Orthorhombic CSiO4 from first principles

CSiO4 was built from GeSiO4 (Cmmm; itself made from SiO2 by substitution) by replacing Ge by C.

We optimised the atoms and lattice with plane-wave PBEsol in VASP, keeping the symmetry. We then ran the hybrid HSE06@PBE (GPAW) and mBJ (VASP) on the result.

Computing times, on virtual CPUs of a shared server
Method | k-points | One run
PBEsol (VASP) | 6×6×10 | not given
mBJ (VASP) | 6×6×10 | not given
HSE06@PBE (GPAW) | 4×4×6 | 1.7 min on 2 CPUs
One run is the wall time to compute the 6-atom cell from scratch, at fixed geometry with those k-points, plus any analysis of its bands, orbitals and charges, which differs between methods.

A machine-learned potential finds that this structure, once disturbed, distorts and gains at least 872 meV per atom. The formation energy's elemental references include diamond-cubic C.

The crystal is orthorhombic, Cmmm (No. 65), with a = 5.959 Å, b = 6.167 Å, c = 2.425 Å. Its sites are O 4i (0, 0.312, 0), 4h (0.171, 0, 1/2); Si 2c (0, 1/2, 1/2); C 2a (0, 0, 0). Si has 6 O at 1.68 to 1.96 Å; C has 6 O at 1.58 to 1.93 Å.

Band gap (eV): PBEsol gives 2.18, HSE06@PBE gives 4.23, mBJ gives 3.26
Formation energy (eV/atom): PBEsol gives −1.060
Volume per atom (Å³): PBEsol gives 7.43
Harmonic-mean electron mass (m_e): PBEsol gives 0.441, mBJ gives 0.453
Harmonic-mean hole mass (m_e): PBEsol gives 1.54, mBJ gives 1.92
Long-wavelength refractive index: PBEsol gives 2.29
Highest TO phonon at Γ (cm⁻¹): PBEsol gives 990

In PBEsol the gap is direct; the valence edge is mainly O p; the conduction edge is mainly C s, O s and O p. Local-orbital PBE in the program CP2K disagrees on the volume per atom, giving 8.46 Å³. The machine-learned potential MACE-MPA-0 has no result, as it relaxes the crystal to another structure.

At 0 K, PBEsol finds it unstable against strain.